Relaxed structures: CuCd2GaS4

Films of CuCd2GaS4 with (010) faces were cut to different thicknesses. Each has the bulk's composition, and bare surfaces. Indices refer to the conventional cell of the ordered crystal (Cm). On the hexagonal axes of the simpler crystal in which Cu and Ga aren't told apart, (010) is of the type {11-20}. The in-plane lattice was held at the bulk's, and all atoms relaxed.

CuCd2GaS4 (Cm), relaxed in r2SCAN:
{"group": "Cm", "cell": {"a": 14.671, "b": 3.923, "c": 6.801, "beta": 116.64}, "sites": [["Cd", "2a", 0.2407, 0, 0.885], ["Cd", "2a", 0.2443, 0.5, 0.4158], ["Cu", "2a", 0.0003, 0, 0.9964], ["Ga", "2a", 0.4961, 0, 0.4658], ["S", "2a", 0.0453, 0, 0.6961], ["S", "2a", 0.053, 0.5, 0.2034], ["S", "2a", 0.3215, 0, 0.3055], ["S", "2a", 0.325, 0.5, 0.8195]]}

CuCd2GaS4 (Cm), relaxed in PBEsol:
{"group": "Cm", "cell": {"a": 14.567, "b": 3.898, "c": 6.73, "beta": 116.75}, "sites": [["Cd", "2a", 0.2404, 0, 0.883], ["Cd", "2a", 0.2439, 0.5, 0.4151], ["Cu", "2a", 0.001, 0, 0.9964], ["Ga", "2a", 0.4963, 0, 0.467], ["S", "2a", 0.0458, 0, 0.7013], ["S", "2a", 0.0526, 0.5, 0.1994], ["S", "2a", 0.3203, 0, 0.3044], ["S", "2a", 0.326, 0.5, 0.8209]]}

CuCd2GaS4 (Cm), relaxed in r2SCAN+D3(BJ)-ATM:
{"group": "Cm", "cell": {"a": 14.618, "b": 3.905, "c": 6.767, "beta": 116.57}, "sites": [["Cd", "2a", 0.2558, 0, 0.5836], ["Cd", "2a", 0.2599, 0.5, 0.1152], ["Cu", "2a", 0.4993, 0.5, 0.0039], ["Ga", "2a", 0.004, 0.5, 0.5346], ["S", "2a", 0.1745, 0, 0.1793], ["S", "2a", 0.1785, 0.5, 0.6944], ["S", "2a", 0.4469, 0, 0.7974], ["S", "2a", 0.4548, 0.5, 0.304]]}

CuCd2GaS4 (Cm), relaxed in HSE06:
{"group": "Cm", "cell": {"a": 14.696, "b": 3.936, "c": 6.937, "beta": 117.15}, "sites": [["Cd", "2a", 0.2406, 0, 0.8835], ["Cd", "2a", 0.2483, 0.5, 0.4164], ["Cu", "2a", 0.4972, 0.5, 0.0121], ["Ga", "2a", 0.4971, 0, 0.4643], ["S", "2a", 0.0444, 0, 0.6872], ["S", "2a", 0.0556, 0.5, 0.212], ["S", "2a", 0.3211, 0, 0.2992], ["S", "2a", 0.3219, 0.5, 0.8129]]}

The (010) surface of CuCd2GaS4 (Cm), 3.9 Å film, relaxed in r2SCAN:
16
Lattice="13.1142 -0.0245 0 -0.1026 6.802 0 0 0 14.9492" pbc="T T F"
S 8.682 3.31 5.903
S 12.302 1.013 6.484
S 2.228 3.202 6.482
S 5.778 1.104 6.645
Cd 9.853 1.408 6.858
Cu 6.805 3.134 7.048
Ga 0.119 2.914 7.143
Cd 3.461 1.245 7.468
Cd 9.966 4.633 7.481
Ga 6.625 6.302 7.806
Cu 0.197 6.547 7.901
Cd 3.244 4.822 8.091
S 12.284 4.493 8.304
S 5.694 4.427 8.465
S 8.733 6.59 8.467
S 2.073 6.723 9.046

The (010) surface of CuCd2GaS4 (Cm), 3.9 Å film, relaxed in PBEsol:
16
Lattice="13.0093 0.0001 0 -0.0892 6.7292 0 0 0 14.9492" pbc="T T F"
S 8.603 3.283 5.92
S 12.196 1.019 6.446
S 2.234 3.161 6.462
S 5.738 1.131 6.64
Cd 9.776 1.403 6.885
Ga 0.126 2.882 7.142
Cu 6.749 3.133 7.075
Cd 3.443 1.224 7.472
Cd 9.903 4.589 7.478
Ga 6.586 6.246 7.807
Cu 0.2 6.497 7.874
Cd 3.227 4.768 8.064
S 12.198 4.495 8.31
S 5.647 4.384 8.503
S 8.694 6.526 8.487
S 2.054 6.648 9.03

The (010) surface of CuCd2GaS4 (Cm), 3.9 Å film, relaxed in HSE06:
16
Lattice="12.8977 0.0434 0 -0.0648 7.2968 0 0 0 14.9492" pbc="T T F"
S 8.564 3.462 5.814
S 12.185 1.288 6.669
S 2.289 3.393 6.733
S 5.615 1.28 6.807
Cd 9.72 1.591 6.813
Cu 6.683 3.322 7.016
Ga 0.132 3.194 7.221
Cd 9.736 4.994 7.255
Cd 3.319 1.324 7.694
Ga 6.548 6.864 7.729
Cu 0.202 6.948 7.933
S 12.031 4.95 8.143
Cd 3.239 5.218 8.136
S 8.706 7.063 8.216
S 5.704 4.915 8.28
S 2.083 7.089 9.135

The (010) surface of CuCd2GaS4 (Cm), 5.8 Å film, relaxed in r2SCAN:
24
Lattice="13.1142 -0.0245 0 -0.1026 6.802 0 0 0 16.8984" pbc="T T F"
S 8.848 3.519 6.134
S 2.191 3.325 6.286
S 12.313 0.803 6.365
S 5.973 1.076 6.52
Cd 9.874 1.397 6.643
Cd 3.578 1.283 6.759
Ga 0.176 2.706 6.939
Cu 6.838 3.137 7.064
Cu 13.097 0.273 8.449
S 12.334 4.093 8.449
Cd 9.336 4.23 8.449
Cd 3.156 4.476 8.449
S 5.706 4.531 8.449
S 8.748 6.726 8.449
S 2.145 6.779 8.449
Ga 6.384 6.772 8.449
Cu 6.838 3.137 9.834
Ga 0.176 2.706 9.959
Cd 3.578 1.283 10.14
Cd 9.874 1.397 10.255
S 5.973 1.076 10.378
S 12.313 0.803 10.533
S 2.191 3.325 10.612
S 8.848 3.519 10.764

The (010) surface of CuCd2GaS4 (Cm), 5.8 Å film, relaxed in PBEsol:
24
Lattice="13.0093 0.0001 0 -0.0892 6.7292 0 0 0 16.8984" pbc="T T F"
S 8.781 3.493 6.14
S 2.186 3.312 6.295
S 12.214 0.797 6.385
S 5.928 1.092 6.512
Cd 9.806 1.396 6.678
Cd 3.552 1.289 6.794
Ga 0.172 2.686 6.96
Cu 6.796 3.111 7.074
Cu 12.982 0.252 8.449
S 12.227 4.138 8.449
Cd 9.276 4.175 8.449
Cd 3.144 4.421 8.449
S 5.672 4.48 8.449
S 8.698 6.649 8.449
S 2.133 6.704 8.449
Ga 6.338 6.723 8.449
Cu 6.796 3.111 9.824
Ga 0.172 2.686 9.938
Cd 3.552 1.289 10.104
Cd 9.806 1.396 10.221
S 5.928 1.092 10.386
S 12.214 0.797 10.514
S 2.186 3.312 10.604
S 8.781 3.493 10.758

The (010) surface of CuCd2GaS4 (Cm), 5.8 Å film, relaxed in HSE06:
24
Lattice="12.8977 0.0434 0 -0.0648 7.2968 0 0 0 16.8984" pbc="T T F"
S 8.719 3.731 6.209
S 12.133 1.091 6.347
S 2.242 3.5 6.349
S 5.895 1.17 6.571
Cd 9.663 1.574 6.714
Cd 3.494 1.362 6.788
Ga 0.183 2.939 6.916
Cu 6.644 3.339 7.089
Cu -0.002 0.509 8.449
S 12.163 4.37 8.449
Cd 9.238 4.632 8.449
Cd 3.11 4.867 8.449
S 5.645 4.973 8.449
S 2.179 7.236 8.449
S 8.715 7.202 8.449
Ga 6.334 7.251 8.449
Cu 6.644 3.339 9.809
Ga 0.183 2.939 9.983
Cd 3.494 1.362 10.111
Cd 9.663 1.574 10.185
S 5.895 1.17 10.327
S 2.242 3.5 10.549
S 12.133 1.091 10.552
S 8.719 3.731 10.689

The (010) surface of CuCd2GaS4 (Cm), 7.8 Å film, relaxed in r2SCAN:
32
Lattice="13.1142 -0.0245 0 -0.1026 6.802 0 0 0 18.8476" pbc="T T F"
S 8.842 3.468 6.003
S 2.144 3.282 6.29
S 12.308 0.85 6.432
S 5.955 1.064 6.545
Cd 9.875 1.394 6.668
Cd 3.57 1.324 6.911
Cu 6.89 3.096 6.995
Ga 0.174 2.705 7.15
Cd 9.712 4.306 8.154
Cd 3.18 4.498 8.294
Ga 6.426 6.642 8.334
S 5.737 4.443 8.373
S 8.763 6.678 8.429
Cu 0.024 0.278 8.458
S 12.367 4.271 8.489
S 2.179 6.767 8.518
S 8.787 3.354 10.329
S 5.862 0.883 10.358
S 2.258 3.29 10.419
Cu 6.529 3.666 10.39
S 12.345 1.029 10.475
Ga 13.035 3.229 10.514
Cd 9.789 1.085 10.554
Cd 3.206 0.917 10.693
Ga 6.68 6.094 11.698
Cd 10.076 4.712 11.937
Cu 0.282 6.509 11.852
Cd 3.267 4.807 12.18
S 12.461 4.453 12.302
S 5.699 4.263 12.416
S 8.65 6.671 12.558
S 2.336 0.08 12.845

The (010) surface of CuCd2GaS4 (Cm), 7.8 Å film, relaxed in PBEsol:
32
Lattice="13.0093 0.0001 0 -0.0892 6.7292 0 0 0 18.8476" pbc="T T F"
S 8.774 3.456 6.03
S 2.14 3.266 6.303
S 12.213 0.862 6.493
S 5.905 1.088 6.544
Cd 9.809 1.414 6.736
Cd 3.539 1.323 6.953
Cu 6.845 3.073 7.026
Ga 0.172 2.71 7.185
Cd 9.646 4.279 8.173
Cd 3.188 4.447 8.293
Ga 6.376 6.597 8.344
S 5.709 4.388 8.407
Cu -0.001 0.097 8.475
S 12.272 4.352 8.499
S 8.708 6.623 8.455
S 2.171 6.685 8.528
S 5.812 0.988 10.348
S 8.72 3.32 10.32
S 12.258 1.024 10.44
S 2.248 3.258 10.392
Cu 6.459 3.461 10.372
Ga 12.925 3.233 10.503
Cd 9.737 1.082 10.554
Cd 3.186 0.914 10.674
Ga 6.632 6.075 11.663
Cu 0.296 6.438 11.822
Cd 9.999 4.687 11.895
Cd 3.26 4.779 12.111
S 12.365 4.452 12.303
S 5.663 4.226 12.354
S 8.6 6.631 12.544
S 2.313 0.092 12.817

The (010) surface of CuCd2GaS4 (Cm), 7.8 Å film, relaxed in HSE06:
32
Lattice="12.8977 0.0434 0 -0.0648 7.2968 0 0 0 18.8476" pbc="T T F"
S 8.75 3.636 6.081
S 2.196 3.455 6.353
S 12.157 1.083 6.462
S 5.866 1.226 6.655
Cd 9.702 1.535 6.771
Cd 3.47 1.399 6.996
Ga 0.17 2.926 7.1
Cu 6.736 3.342 7.055
Cd 9.555 4.658 8.163
Cd 3.072 4.873 8.301
S 5.641 4.944 8.277
Ga 6.375 7.136 8.327
S 8.725 7.129 8.427
S 12.198 4.504 8.483
S 2.181 7.209 8.534
Cu 0.028 0.544 8.558
S 8.662 3.582 10.314
Cu 6.444 4.214 10.29
S 5.781 0.834 10.365
S 2.309 3.459 10.42
Cd 9.553 1.246 10.547
Ga 12.856 3.51 10.52
S 12.122 1.317 10.571
Cd 3.139 0.988 10.684
Ga 6.586 6.596 11.748
Cu 0.255 6.969 11.792
Cd 9.886 5.069 11.852
Cd 3.221 5.161 12.077
S 12.283 4.896 12.192
S 5.676 4.709 12.386
S 8.612 7.125 12.494
S 2.268 7.263 12.766

The (010) surface of CuCd2GaS4 (Cm), 9.7 Å film, relaxed in r2SCAN:
40
Lattice="13.1142 -0.0245 0 -0.1026 6.802 0 0 0 20.7968" pbc="T T F"
S 8.839 3.531 6.032
S 2.154 3.286 6.257
S 12.279 0.856 6.374
S 6.001 1.104 6.618
Cd 9.843 1.426 6.613
Cd 3.604 1.326 6.799
Ga 0.192 2.681 7.1
Cu 6.904 3.159 7.071
Cd 9.674 4.303 8.227
Cd 3.237 4.46 8.287
S 2.172 6.716 8.336
Cu 0.029 0.241 8.368
Ga 6.43 6.678 8.439
S 8.767 6.691 8.369
S 12.38 4.234 8.483
S 5.76 4.475 8.477
Cd 3.313 0.878 10.398
S 12.374 0.947 10.398
S 5.884 1.053 10.398
Cd 9.816 1.094 10.398
Ga -0.037 3.153 10.398
S 2.275 3.262 10.398
Cu 6.524 3.368 10.398
S 8.84 3.373 10.398
S 12.38 4.234 12.314
S 5.76 4.475 12.32
Cu 0.029 0.241 12.429
Ga 6.43 6.678 12.358
S 8.767 6.691 12.427
Cd 3.237 4.46 12.51
S 2.172 6.716 12.461
Cd 9.674 4.303 12.57
Ga 0.192 2.681 13.696
Cu 6.904 3.159 13.726
Cd 3.604 1.326 13.998
S 6.001 1.104 14.179
Cd 9.843 1.426 14.183
S 12.279 0.856 14.423
S 2.154 3.286 14.54
S 8.839 3.531 14.765

The (010) surface of CuCd2GaS4 (Cm), 9.7 Å film, relaxed in PBEsol:
40
Lattice="13.0093 0.0001 0 -0.0892 6.7292 0 0 0 20.7968" pbc="T T F"
S 8.774 3.521 6.059
S 2.153 3.268 6.288
S 12.185 0.852 6.432
S 5.957 1.116 6.62
Cd 9.783 1.444 6.673
Cd 3.579 1.325 6.859
Ga 0.195 2.665 7.145
Cu 6.864 3.126 7.092
Cd 9.614 4.27 8.247
Cd 3.233 4.412 8.308
Cu -0.001 0.124 8.405
S 2.155 6.639 8.357
S 8.717 6.633 8.386
S 12.284 4.298 8.496
S 5.732 4.417 8.495
Ga 6.382 6.627 8.455
Cd 3.283 0.87 10.398
S 12.273 0.952 10.398
S 5.825 1.09 10.398
Cd 9.742 1.097 10.398
Ga -0.042 3.143 10.398
S 2.268 3.237 10.398
Cu 6.47 3.338 10.398
S 8.762 3.356 10.398
S 12.284 4.298 12.301
S 5.732 4.417 12.301
Ga 6.382 6.627 12.342
Cu -0.001 0.124 12.391
S 2.155 6.639 12.44
S 8.717 6.633 12.411
Cd 9.614 4.27 12.55
Cd 3.233 4.412 12.489
Ga 0.195 2.665 13.652
Cu 6.864 3.126 13.705
Cd 3.579 1.325 13.937
Cd 9.783 1.444 14.124
S 5.957 1.116 14.177
S 12.185 0.852 14.365
S 2.153 3.268 14.509
S 8.774 3.521 14.738

The (010) surface of CuCd2GaS4 (Cm), 9.7 Å film, relaxed in r2SCAN+D3(BJ)-ATM:
40
Lattice="13.0758 -0.0276 0 -0.104 6.7664 0 0 0 20.7968" pbc="T T F"
S 8.819 3.53 6.036
S 2.144 3.275 6.264
S 12.236 0.838 6.39
S 5.988 1.094 6.621
Cd 9.805 1.419 6.621
Cd 3.595 1.319 6.81
Ga 0.187 2.666 7.109
Cu 6.891 3.145 7.078
Cd 9.658 4.283 8.234
Cd 3.229 4.434 8.295
S 2.159 6.679 8.343
Cu 0.014 0.194 8.38
Ga 6.41 6.641 8.447
S 8.739 6.658 8.379
S 12.346 4.229 8.489
S 5.743 4.446 8.486
Cd 3.306 0.87 10.398
S 12.335 0.935 10.398
S 5.866 1.051 10.398
Cd 9.792 1.092 10.398
Ga -0.039 3.141 10.398
S 2.266 3.245 10.398
Cu 6.506 3.341 10.398
S 8.815 3.362 10.398
S 12.346 4.229 12.308
S 5.743 4.446 12.31
Ga 6.41 6.641 12.35
Cu 0.014 0.194 12.417
S 8.739 6.658 12.418
Cd 3.229 4.434 12.501
S 2.159 6.679 12.454
Cd 9.658 4.283 12.563
Ga 0.187 2.666 13.688
Cu 6.891 3.145 13.719
Cd 3.595 1.319 13.987
S 5.988 1.094 14.176
Cd 9.805 1.419 14.176
S 12.236 0.838 14.406
S 2.144 3.275 14.533
S 8.819 3.53 14.761
